Orthorhombic Y2Sc5GaN8 from first principles

This crystal was derived from Y2Sc5InN8 (C222; itself made from YSc3N4 by substitution) by replacing In by Ga.

Method
The geometry is from r2SCAN (VASP, 520 eV cutoff) under symmetry constraints. Single-point runs followed with the hybrid HSE06 (VASP). Values from PBEsol (Quantum ESPRESSO) and the machine-learned potential PET-OMat-S follow a separate relaxation.

Computing times, on virtual CPUs of a shared Intel Xeon server
Method | k-points | One run
r2SCAN (VASP) | 5×5×4 | not given
PBEsol (Quantum ESPRESSO) | 5×5×4 | 2.4 min on 8 CPUs
SCAN (VASP) | 5×5×4 | not given
HSE06 (VASP) | 3×3×2 | not given
PET-OMat-S | n/a | under 1 s on 1 CPU
One run is the wall time to compute the 16-atom cell from scratch, at fixed geometry with those k-points, plus any analysis of its bands, orbitals and charges, which differs between methods.

Structure
data_Y2Sc5GaN8
_symmetry_space_group_name_H-M 'C222'
_symmetry_Int_Tables_number 21
_cell_length_a 6.515
_cell_length_b 9.144
_cell_length_c 6.518
_cell_angle_alpha 90
_cell_angle_beta 90
_cell_angle_gamma 90
loop_
_atom_site_label
_atom_site_fract_x
_atom_site_fract_y
_atom_site_fract_z
N1 0 0.2495 0
N2 0.25 0.008 0.2502
N3 0 0.2509 0.5
Sc1 0 0.5 0
Sc2 0.25 0.25 0.2503
Sc3 0 0 0
Sc4 0 0.5 0.5
Y1 0.25 0.25 0.7473
Ga1 0 0 0.5

Y has 6 N at 2.29 to 2.36 Å; Sc has 6 N at 2.21 to 2.31 Å; Ga has 6 N at 2.29 to 2.30 Å.

Properties
Property | Method and value
Band gap (eV) | r2SCAN gives 0.75, HSE06 gives 1.37, PBEsol gives 0.25
Formation energy (eV/atom) | r2SCAN gives −1.813, PBEsol gives −1.706, PET-OMat-S gives −1.596
Volume per atom (Å³) | r2SCAN gives 12.13, PBEsol gives 11.84, PET-OMat-S gives 12.24
Harmonic-mean electron mass (m_e) | r2SCAN gives 0.283
Harmonic-mean hole mass (m_e) | r2SCAN gives 0.37

In r2SCAN the gap is direct; the valence edge is mainly N p; the conduction edge is mainly Sc d and Y d.

Stability
At 0 K, PET-OMat-S finds it unstable, with imaginary vibration at the zone centre (down to 69i cm⁻¹).